Relaxed structures: CuO2F

In CuO2F, every O atom was replaced by S or Se. Each began in the structure of CuO2F, and the atoms and the lattice relaxed within its symmetry.

CuO2F (C2221), relaxed in PBEsol (GPAW) (doubtful):
{"group": "C222_1", "cell": {"a": 5.727, "b": 6.32, "c": 4.595}, "sites": [["Cu", "4b", 0, 0.2136, 0.75], ["F", "4a", 0.1261, 0, 0.5], ["O", "8c", 0.1351, 0.3991, 0.4764]]}

CuO2F (C2221), relaxed in SG4 (VASP):
{"group": "C222_1", "cell": {"a": 6.057, "b": 6.329, "c": 4.532}, "sites": [["Cu", "4b", 0, 0.2151, 0.75], ["F", "4a", 0.1162, 0, 0.5], ["O", "8c", 0.1298, 0.3983, 0.4771]]}

CuS2F (C2221), relaxed in SG4 (VASP):
{"group": "C222_1", "cell": {"a": 6.414, "b": 7.365, "c": 5.194}, "sites": [["Cu", "4b", 0, 0.1823, 0.75], ["F", "4a", 0.1076, 0, 0.5], ["S", "8c", 0.1412, 0.3723, 0.4589]]}

CuSe2F (C2221), relaxed in SG4 (VASP):
{"group": "C222_1", "cell": {"a": 6.547, "b": 7.748, "c": 5.536}, "sites": [["Cu", "4b", 0, 0.1662, 0.25], ["F", "4a", 0.112, 0, 0], ["Se", "8c", 0.1465, 0.3587, 0.9515]]}
